Relaxed structures: MgHgZn2S4

In MgHgZn2S4, one S atom in 16 (next to 1 Hg and 3 Mg) was replaced by Cl or I. All runs used one cell of 32 atoms, in which the atoms and the lattice relaxed.

MgHgZn2S4 (R3m), relaxed in BEEF-vdW (VASP):
{"group": "R3m", "cell": {"a": 3.999, "c": 39.551}, "sites": [["Hg", "3a", 0, 0, 0.5844], ["Mg", "3a", 0, 0, 0.0032], ["S", "3a", 0, 0, 0.0655], ["S", "3a", 0, 0, 0.4777], ["S", "3a", 0, 0, 0.6496], ["S", "3a", 0, 0, 0.8892], ["Zn", "3a", 0, 0, 0.4179], ["Zn", "3a", 0, 0, 0.8294]]}

MgHgZn2S4 (R3m), relaxed in r2SCAN+D4 (our DFT code):
{"group": "R3m", "cell": {"a": 3.924, "c": 38.865}, "sites": [["Hg", "3a", 0, 0, 0.5841], ["Mg", "3a", 0, 0, 0.0032], ["S", "3a", 0, 0, 0.0661], ["S", "3a", 0, 0, 0.4779], ["S", "3a", 0, 0, 0.6487], ["S", "3a", 0, 0, 0.8891], ["Zn", "3a", 0, 0, 0.4182], ["Zn", "3a", 0, 0, 0.8294]]}

Cl substituting for S (next to 1 Hg and 3 Mg) in MgHgZn2S4 (R3m), 1 in 16, relaxed in r2SCAN (our DFT code):
{"group": "R3m", "cell": {"a": 7.89, "c": 39.93}, "sites": [["Cl", "3a", 0, 0, 0.153], ["Hg", "3a", 0, 0, 0.0619], ["Hg", "9b", 0.0142, 0.5071, 0.0856], ["Mg", "3a", 0, 0, 0.5058], ["Mg", "9b", 0.0134, 0.5067, 0.5063], ["S", "3a", 0, 0, 0.3866], ["S", "3a", 0, 0, 0.567], ["S", "3a", 0, 0, 0.9779], ["S", "9b", 0.0004, 0.5002, 0.977], ["S", "9b", 0.0017, 0.5009, 0.1506], ["S", "9b", 0.0207, 0.5104, 0.3878], ["S", "9b", 0.1669, 0.3338, 0.9004], ["Zn", "3a", 0, 0, 0.3285], ["Zn", "3a", 0, 0, 0.9195], ["Zn", "9b", 0.0061, 0.5031, 0.3291], ["Zn", "9b", 0.1675, 0.3349, 0.2522]]}

Cl substituting for S (next to 1 Hg and 3 Mg) in MgHgZn2S4 (R3m), 1 in 16, relaxed in PBEsol (our DFT code):
{"group": "R3m", "cell": {"a": 7.85, "c": 39.603}, "sites": [["Cl", "3a", 0, 0, 0.6523], ["Hg", "3a", 0, 0, 0.5615], ["Hg", "9b", 0.0133, 0.5066, 0.5853], ["Mg", "3a", 0, 0, 0.0057], ["Mg", "9b", 0.0133, 0.5066, 0.0061], ["S", "3a", 0, 0, 0.0673], ["S", "3a", 0, 0, 0.4781], ["S", "3a", 0, 0, 0.8872], ["S", "9b", 0.0007, 0.5003, 0.4773], ["S", "9b", 0.002, 0.501, 0.6497], ["S", "9b", 0.0211, 0.5106, 0.8882], ["S", "9b", 0.1669, 0.3338, 0.4007], ["Zn", "3a", 0, 0, 0.4195], ["Zn", "3a", 0, 0, 0.8287], ["Zn", "9b", 0.0058, 0.5029, 0.8292], ["Zn", "9b", 0.1674, 0.3347, 0.7523]]}

Cl substituting for S (next to 1 Hg and 3 Mg) in MgHgZn2S4 (R3m), 1 in 16, relaxed in BEEF-vdW (VASP):
{"group": "R3m", "cell": {"a": 8.015, "c": 40.564}, "sites": [["Cl", "3a", 0, 0, 0.8459], ["Hg", "3a", 0, 0, 0.9378], ["Hg", "9b", 0.1735, 0.347, 0.2475], ["Mg", "3a", 0, 0, 0.4942], ["Mg", "9b", 0.1741, 0.3481, 0.8269], ["S", "3a", 0, 0, 0.0223], ["S", "3a", 0, 0, 0.4336], ["S", "3a", 0, 0, 0.6133], ["S", "9b", 0.0001, 0.5001, 0.4334], ["S", "9b", 0.1669, 0.3338, 0.3567], ["S", "9b", 0.1675, 0.335, 0.1817], ["S", "9b", 0.1771, 0.3542, 0.9458], ["Zn", "3a", 0, 0, 0.0806], ["Zn", "3a", 0, 0, 0.6716], ["Zn", "9b", 0.0017, 0.5009, 0.0814], ["Zn", "9b", 0.1699, 0.3399, 0.0045]]}

Cl substituting for S (next to 1 Hg and 3 Mg) in MgHgZn2S4 (R3m), 1 in 16, relaxed in r2SCAN+D4 (our DFT code):
{"group": "R3m", "cell": {"a": 7.856, "c": 39.785}, "sites": [["Cl", "3a", 0, 0, 0.6523], ["Hg", "3a", 0, 0, 0.5622], ["Hg", "9b", 0.0153, 0.5077, 0.5858], ["Mg", "3a", 0, 0, 0.0059], ["Mg", "9b", 0.0126, 0.5063, 0.0062], ["S", "3a", 0, 0, 0.067], ["S", "3a", 0, 0, 0.4779], ["S", "3a", 0, 0, 0.8863], ["S", "9b", 0.0002, 0.5001, 0.4769], ["S", "9b", 0.0018, 0.5009, 0.6507], ["S", "9b", 0.0214, 0.5107, 0.8879], ["S", "9b", 0.167, 0.334, 0.4003], ["Zn", "3a", 0, 0, 0.4195], ["Zn", "3a", 0, 0, 0.8282], ["Zn", "9b", 0.0058, 0.5029, 0.8292], ["Zn", "9b", 0.1675, 0.335, 0.7522]]}

I substituting for S (next to 1 Hg and 3 Mg) in MgHgZn2S4 (R3m), 1 in 16, spin-polarized, relaxed in r2SCAN (our DFT code):
{"group": "R3m", "cell": {"a": 7.935, "c": 40.045}, "sites": [["Hg", "3a", 0, 0, 0.06], ["Hg", "9b", 0.0118, 0.5059, 0.0855], ["I", "3a", 0, 0, 0.1427], ["Mg", "3a", 0, 0, 0.506], ["Mg", "9b", 0.0284, 0.5142, 0.5077], ["S", "3a", 0, 0, 0.3874], ["S", "3a", 0, 0, 0.5673], ["S", "3a", 0, 0, 0.9784], ["S", "9b", 0.0002, 0.5001, 0.568], ["S", "9b", 0.001, 0.5005, 0.9772], ["S", "9b", 0.0021, 0.5011, 0.1509], ["S", "9b", 0.0209, 0.5104, 0.3875], ["Zn", "3a", 0, 0, 0.3292], ["Zn", "3a", 0, 0, 0.9205], ["Zn", "9b", 0.0077, 0.5039, 0.3291], ["Zn", "9b", 0.1678, 0.3356, 0.2526]]}

I substituting for S (next to 1 Hg and 3 Mg) in MgHgZn2S4 (R3m), 1 in 16, spin-polarized, relaxed in PBEsol (our DFT code):
{"group": "R3m", "cell": {"a": 7.889, "c": 39.707}, "sites": [["Hg", "3a", 0, 0, 0.4394], ["Hg", "9b", 0.1722, 0.3444, 0.7481], ["I", "3a", 0, 0, 0.358], ["Mg", "3a", 0, 0, 0.9942], ["Mg", "9b", 0.1812, 0.3624, 0.3257], ["S", "3a", 0, 0, 0.1122], ["S", "3a", 0, 0, 0.5213], ["S", "3a", 0, 0, 0.9325], ["S", "9b", 0.1667, 0.3333, 0.2649], ["S", "9b", 0.1672, 0.3344, 0.8558], ["S", "9b", 0.1679, 0.3359, 0.6836], ["S", "9b", 0.1772, 0.3544, 0.4454], ["Zn", "3a", 0, 0, 0.1707], ["Zn", "3a", 0, 0, 0.5796], ["Zn", "9b", 0.0022, 0.5011, 0.5806], ["Zn", "9b", 0.1702, 0.3403, 0.5042]]}

I substituting for S (next to 1 Hg and 3 Mg) in MgHgZn2S4 (R3m), 1 in 16, spin-polarized, relaxed in BEEF-vdW (VASP):
{"group": "R3m", "cell": {"a": 8.068, "c": 40.657}, "sites": [["Hg", "3a", 0, 0, 0.0605], ["Hg", "9b", 0.0108, 0.5054, 0.0857], ["I", "3a", 0, 0, 0.1438], ["Mg", "3a", 0, 0, 0.5061], ["Mg", "9b", 0.0293, 0.5147, 0.5078], ["S", "3a", 0, 0, 0.3875], ["S", "3a", 0, 0, 0.5668], ["S", "3a", 0, 0, 0.9782], ["S", "9b", 0.0005, 0.5003, 0.5675], ["S", "9b", 0.0011, 0.5006, 0.9769], ["S", "9b", 0.0022, 0.5011, 0.152], ["S", "9b", 0.0207, 0.5103, 0.3872], ["Zn", "3a", 0, 0, 0.3292], ["Zn", "3a", 0, 0, 0.9204], ["Zn", "9b", 0.008, 0.504, 0.3288], ["Zn", "9b", 0.1678, 0.3355, 0.2523]]}

I substituting for S (next to 1 Hg and 3 Mg) in MgHgZn2S4 (R3m), 1 in 16, spin-polarized, relaxed in r2SCAN+D4 (our DFT code):
{"group": "R3m", "cell": {"a": 7.898, "c": 39.926}, "sites": [["Hg", "3a", 0, 0, 0.94], ["Hg", "9b", 0.173, 0.3459, 0.2476], ["I", "3a", 0, 0, 0.8577], ["Mg", "3a", 0, 0, 0.4939], ["Mg", "9b", 0.1805, 0.361, 0.8256], ["S", "3a", 0, 0, 0.0216], ["S", "3a", 0, 0, 0.4327], ["S", "3a", 0, 0, 0.6129], ["S", "9b", 0, 0.5, 0.432], ["S", "9b", 0.1671, 0.3343, 0.3561], ["S", "9b", 0.1678, 0.3356, 0.1824], ["S", "9b", 0.1775, 0.355, 0.9458], ["Zn", "3a", 0, 0, 0.0796], ["Zn", "3a", 0, 0, 0.6709], ["Zn", "9b", 0.0023, 0.5012, 0.0807], ["Zn", "9b", 0.1705, 0.3409, 0.0042]]}
